Relaxed structures: CoPt2Al4

Films of CoPt2Al4 with (0001) faces were cut to different thicknesses. Each has the bulk's composition, and bare surfaces. Indices refer to the conventional cell of the ordered crystal (R-3m). The in-plane lattice was held at the bulk's, and all atoms relaxed.

CoPt2Al4 (R-3m), relaxed in LDA (VASP):
{"group": "R-3m", "cell": {"a": 4.141, "c": 20.165}, "sites": [["Al", "6c", 0, 0, 0.1272], ["Al", "6c", 0, 0, 0.3775], ["Co", "3a", 0, 0, 0], ["Pt", "6c", 0, 0, 0.2521]]}

CoPt2Al4 (R-3m), relaxed in r2SCAN+SOC (our DFT code):
{"group": "R-3m", "cell": {"a": 4.166, "c": 20.286}, "sites": [["Al", "6c", 0, 0, 0.1274], ["Al", "6c", 0, 0, 0.3778], ["Co", "3a", 0, 0, 0], ["Pt", "6c", 0, 0, 0.2523]]}

The (0001) surface of CoPt2Al4 (R-3m), 6.8 Å film, relaxed in r2SCAN (our DFT code):
7
Lattice="4.1694 0 0 -2.0847 3.6108 0 0 0 18.1605" pbc="T T F"
Al 2.085 1.204 6.598
Pt 0 0 7.417
Al 0 2.407 8.19
Co 2.085 1.204 9.08
Al 0 0 9.97
Pt 0 2.407 10.743
Al 2.085 1.204 11.562

The (0001) surface of CoPt2Al4 (R-3m), 6.8 Å film, relaxed in PBEsol (our DFT code):
7
Lattice="4.1656 0 0 -2.0828 3.6075 0 0 0 18.1605" pbc="T T F"
Al 2.083 1.202 6.596
Pt 0 0 7.416
Al 0 2.405 8.197
Co 2.083 1.202 9.08
Al 0 0 9.964
Pt 0 2.405 10.745
Al 2.083 1.202 11.564

The (0001) surface of CoPt2Al4 (R-3m), 6.8 Å film, relaxed in LDA (VASP):
7
Lattice="4.1406 0 0 -2.0703 3.5859 0 0 0 18.1605" pbc="T T F"
Al 2.07 1.195 6.61
Pt 0 0 7.427
Al 0 2.391 8.206
Co 2.07 1.195 9.08
Al 0 0 9.955
Pt 0 2.391 10.734
Al 2.07 1.195 11.55

The (0001) surface of CoPt2Al4 (R-3m), 6.8 Å film, relaxed in r2SCAN+SOC (our DFT code):
7
Lattice="4.1664 0 0 -2.0832 3.6082 0 0 0 18.1605" pbc="T T F"
Al 2.083 1.203 6.6
Pt 0 0 7.423
Al 0 2.405 8.186
Co 2.083 1.203 9.08
Al 0 0 9.974
Pt 0 2.405 10.737
Al 2.083 1.203 11.56

The (0001) surface of CoPt2Al4 (R-3m), 13.5 Å film, relaxed in LDA (VASP):
14
Lattice="4.1406 0 0 -2.0703 3.5859 0 0 0 24.9176" pbc="T T F"
Al 2.07 1.195 6.642
Pt 0 0 7.447
Al 0 2.391 8.188
Co 2.07 1.195 9.133
Al 0 0 9.957
Pt 0 2.391 10.73
Al 2.07 1.195 11.663
Al 0 2.391 13.255
Pt 2.07 1.195 14.187
Al 0 0 14.961
Co 0 2.391 15.784
Al 2.07 1.195 16.729
Pt 0 0 17.471
Al 0 2.391 18.276

The (0001) surface of CoPt2Al4 (R-3m), 13.5 Å film, relaxed in r2SCAN+SOC (our DFT code):
14
Lattice="4.1664 0 0 -2.0832 3.6082 0 0 0 24.9176" pbc="T T F"
Al 2.083 1.203 6.617
Pt 0 0 7.426
Al 0 2.405 8.151
Co 2.083 1.203 9.115
Al 0 0 9.952
Pt 0 2.405 10.717
Al 2.083 1.203 11.664
Al 0 2.405 13.254
Pt 2.083 1.203 14.2
Al 0 0 14.965
Co 0 2.405 15.803
Al 2.083 1.203 16.767
Pt 0 0 17.491
Al 0 2.405 18.301

The (0001) surface of CoPt2Al4 (R-3m), 20.3 Å film, relaxed in r2SCAN (our DFT code):
21
Lattice="4.1694 0 0 -2.0847 3.6108 0 0 0 31.6748" pbc="T T F"
Al 2.085 1.204 6.613
Pt 0 0 7.414
Al 0 2.407 8.14
Co 2.085 1.204 9.106
Al 0 0 9.942
Pt 0 2.407 10.709
Al 2.085 1.204 11.649
Al 0 2.407 13.247
Pt 2.085 1.204 14.185
Al 0 0 14.943
Co 0 2.407 15.837
Al 2.085 1.204 16.731
Pt 0 0 17.489
Al 0 2.407 18.428
Al 0 0 20.025
Pt 0 2.407 20.966
Al 2.085 1.204 21.733
Co 0 0 22.569
Al 0 2.407 23.535
Pt 2.085 1.204 24.26
Al 0 0 25.061

The (0001) surface of CoPt2Al4 (R-3m), 20.3 Å film, relaxed in PBEsol (our DFT code):
21
Lattice="4.1656 0 0 -2.0828 3.6075 0 0 0 31.6748" pbc="T T F"
Al 2.083 1.202 6.619
Pt 0 0 7.423
Al 0 2.405 8.157
Co 2.083 1.202 9.118
Al 0 0 9.951
Pt 0 2.405 10.717
Al 2.083 1.202 11.656
Al 0 2.405 13.252
Pt 2.083 1.202 14.189
Al 0 0 14.942
Co 0 2.405 15.837
Al 2.083 1.202 16.733
Pt 0 0 17.486
Al 0 2.405 18.423
Al 0 0 20.019
Pt 0 2.405 20.958
Al 2.083 1.202 21.724
Co 0 0 22.557
Al 0 2.405 23.518
Pt 2.083 1.202 24.252
Al 0 0 25.055

The (0001) surface of CoPt2Al4 (R-3m), 20.3 Å film, relaxed in LDA (VASP):
21
Lattice="4.1406 0 0 -2.0703 3.5859 0 0 0 31.6748" pbc="T T F"
Al 2.07 1.195 6.667
Pt 0 0 7.468
Al 0 2.391 8.202
Co 2.07 1.195 9.153
Al 0 0 9.977
Pt 0 2.391 10.745
Al 2.07 1.195 11.675
Al 0 2.391 13.268
Pt 2.07 1.195 14.196
Al 0 0 14.952
Co 0 2.391 15.837
Al 2.07 1.195 16.723
Pt 0 0 17.479
Al 0 2.391 18.407
Al 0 0 20
Pt 0 2.391 20.929
Al 2.07 1.195 21.697
Co 0 0 22.522
Al 0 2.391 23.473
Pt 2.07 1.195 24.207
Al 0 0 25.008

The (0001) surface of CoPt2Al4 (R-3m), 20.3 Å film, relaxed in r2SCAN+SOC (our DFT code):
21
Lattice="4.1664 0 0 -2.0832 3.6082 0 0 0 31.6748" pbc="T T F"
Al 2.083 1.203 6.621
Pt 0 0 7.428
Al 0 2.405 8.146
Co 2.083 1.203 9.114
Al 0 0 9.954
Pt 0 2.405 10.713
Al 2.083 1.203 11.658
Al 0 2.405 13.249
Pt 2.083 1.203 14.191
Al 0 0 14.939
Co 0 2.405 15.837
Al 2.083 1.203 16.736
Pt 0 0 17.484
Al 0 2.405 18.426
Al 0 0 20.017
Pt 0 2.405 20.961
Al 2.083 1.203 21.721
Co 0 0 22.561
Al 0 2.405 23.529
Pt 2.083 1.203 24.247
Al 0 0 25.054
